Relaxed structures: Ta2Fe3Co

The outermost plane of Fe on both faces of a (10-10) film of Ta2Fe3Co was replaced by Mn, Mo or Ru. The film has 36 atoms in its cell. They relaxed, at the in-plane lattice that an earlier step gave it.

A (10-10) film of Ta2Fe3Co, about 12 Å thick (on the ordered crystal's own axes), spin-polarized, relaxed in PBEsol:
36
Lattice="4.6845 0 0 0 7.8094 0 0 0 23.8591" pbc="T T F"
Fe 2.342 1.952 6.487
Ta 0 0.511 6.689
Ta 0 3.394 6.689
Fe 1.105 5.857 7.206
Fe 3.579 5.857 7.206
Co 2.342 3.935 7.746
Co 2.342 7.779 7.746
Fe 1.168 1.952 8.537
Fe 3.516 1.952 8.537
Fe 2.342 5.857 9.226
Ta 0 4.42 9.287
Ta 0 7.294 9.287
Ta 2.342 0.52 10.566
Fe 0 1.952 10.554
Ta 2.342 3.385 10.566
Fe 1.202 5.857 11.256
Fe 3.483 5.857 11.256
Co 0 0 11.93
Co 0 3.905 11.93
Fe 1.202 1.952 12.603
Fe 3.483 1.952 12.603
Ta 2.342 4.425 13.293
Fe 0 5.857 13.305
Ta 2.342 7.289 13.293
Ta 0 0.515 14.572
Fe 2.342 1.952 14.633
Ta 0 3.39 14.572
Fe 1.168 5.857 15.322
Fe 3.516 5.857 15.322
Co 2.342 0.031 16.113
Co 2.342 3.874 16.113
Fe 1.105 1.952 16.654
Fe 3.579 1.952 16.654
Ta 0 4.416 17.17
Ta 0 7.298 17.17
Fe 2.342 5.857 17.372

A (10-10) film of Ta2Fe3Co, about 12 Å thick (on the ordered crystal's own axes), spin-polarized, relaxed in r2SCAN (doubtful):
36
Lattice="4.6845 0 0 0 7.8094 0 0 0 23.8591" pbc="T T F"
Fe 2.342 1.952 6.173
Ta 0 0.51 6.442
Ta 0 3.395 6.442
Fe 1.127 5.857 6.914
Fe 3.558 5.857 6.914
Co 2.342 0.022 7.575
Co 2.342 3.883 7.575
Fe 1.165 1.952 8.454
Fe 3.52 1.952 8.454
Ta 0 4.368 9.082
Fe 2.342 5.857 9.081
Ta 0 7.346 9.082
Ta 2.342 0.445 10.525
Fe 0 1.952 10.527
Ta 2.342 3.459 10.525
Fe 1.183 5.857 11.183
Fe 3.501 5.857 11.183
Co 0 0 11.93
Co 0 3.905 11.93
Fe 1.183 1.952 12.676
Fe 3.501 1.952 12.676
Ta 2.342 4.35 13.334
Fe 0 5.857 13.332
Ta 2.342 7.364 13.334
Ta 0 0.463 14.777
Fe 2.342 1.952 14.778
Ta 0 3.441 14.777
Fe 1.165 5.857 15.405
Fe 3.52 5.857 15.405
Co 2.342 3.927 16.284
Co 2.342 7.787 16.284
Fe 1.127 1.952 16.945
Fe 3.558 1.952 16.945
Ta 0 4.415 17.417
Ta 0 7.299 17.417
Fe 2.342 5.857 17.686

A (10-10) film of Ta2Fe3Co, about 12 Å thick (on the ordered crystal's own axes), with Mn for the outermost Fe, spin-polarized, relaxed in PBEsol:
36
Lattice="4.6845 0 0 0 7.8094 0 0 0 23.8851" pbc="T T F"
Mn 2.342 1.952 6.371
Ta 0 0.508 6.722
Ta 0 3.396 6.722
Fe 1.106 5.857 7.222
Fe 3.579 5.857 7.222
Co 2.342 3.925 7.753
Co 2.342 7.789 7.753
Fe 1.171 1.952 8.551
Fe 3.513 1.952 8.551
Fe 2.342 5.857 9.231
Ta 0 4.425 9.313
Ta 0 7.289 9.313
Ta 2.342 0.522 10.583
Fe 0 1.952 10.552
Ta 2.342 3.383 10.583
Fe 1.202 5.857 11.27
Fe 3.482 5.857 11.27
Co 0 0 11.943
Co 0 3.905 11.943
Fe 1.202 1.952 12.615
Fe 3.482 1.952 12.615
Ta 2.342 4.426 13.302
Fe 0 5.857 13.333
Ta 2.342 7.288 13.302
Ta 0 0.52 14.572
Ta 0 3.384 14.572
Fe 2.342 1.952 14.654
Fe 1.171 5.857 15.334
Fe 3.513 5.857 15.334
Co 2.342 0.021 16.132
Co 2.342 3.884 16.132
Fe 1.106 1.952 16.663
Fe 3.579 1.952 16.663
Ta 0 4.413 17.163
Ta 0 7.301 17.163
Mn 2.342 5.857 17.514

A (10-10) film of Ta2Fe3Co, about 12 Å thick (on the ordered crystal's own axes), with Mo for the outermost Fe, spin-polarized, relaxed in PBEsol:
36
Lattice="4.6845 0 0 0 7.8094 0 0 0 23.8851" pbc="T T F"
Mo 2.342 1.952 6.294
Ta 0 0.499 6.672
Ta 0 3.405 6.672
Fe 1.108 5.857 7.212
Fe 3.577 5.857 7.212
Co 2.342 3.933 7.751
Co 2.342 7.781 7.751
Fe 1.17 1.952 8.572
Fe 3.514 1.952 8.572
Fe 2.342 5.857 9.243
Ta 0 4.402 9.28
Ta 0 7.312 9.28
Ta 2.342 0.52 10.584
Fe 0 1.952 10.586
Ta 2.342 3.385 10.584
Fe 1.201 5.857 11.257
Fe 3.484 5.857 11.257
Co 0 0 11.943
Co 0 3.905 11.943
Fe 1.201 1.952 12.629
Fe 3.484 1.952 12.629
Ta 2.342 4.425 13.301
Fe 0 5.857 13.299
Ta 2.342 7.29 13.301
Ta 0 0.497 14.605
Fe 2.342 1.952 14.642
Ta 0 3.407 14.605
Fe 1.17 5.857 15.313
Fe 3.514 5.857 15.313
Co 2.342 0.028 16.134
Co 2.342 3.876 16.134
Fe 1.108 1.952 16.674
Fe 3.577 1.952 16.674
Ta 0 4.404 17.213
Ta 0 7.31 17.213
Mo 2.342 5.857 17.591

A (10-10) film of Ta2Fe3Co, about 12 Å thick (on the ordered crystal's own axes), with Ru for the outermost Fe, spin-polarized, relaxed in PBEsol:
36
Lattice="4.6845 0 0 0 7.8094 0 0 0 23.8851" pbc="T T F"
Ru 2.342 1.952 6.367
Ta 0 0.509 6.67
Ta 0 3.395 6.67
Fe 1.101 5.857 7.229
Fe 3.584 5.857 7.229
Co 2.342 3.933 7.787
Co 2.342 7.781 7.787
Fe 1.171 1.952 8.557
Fe 3.513 1.952 8.557
Fe 2.342 5.857 9.243
Ta 0 4.407 9.282
Ta 0 7.307 9.282
Ta 2.342 0.525 10.581
Fe 0 1.952 10.583
Ta 2.342 3.38 10.581
Fe 1.201 5.857 11.258
Fe 3.484 5.857 11.258
Co 0 0 11.943
Co 0 3.905 11.943
Fe 1.201 1.952 12.627
Fe 3.484 1.952 12.627
Ta 2.342 4.429 13.304
Fe 0 5.857 13.302
Ta 2.342 7.285 13.304
Ta 0 0.502 14.603
Fe 2.342 1.952 14.642
Ta 0 3.402 14.603
Fe 1.171 5.857 15.328
Fe 3.513 5.857 15.328
Co 2.342 0.028 16.098
Co 2.342 3.877 16.098
Fe 1.101 1.952 16.656
Fe 3.584 1.952 16.656
Ta 0 4.414 17.215
Ta 0 7.3 17.215
Ru 2.342 5.857 17.518
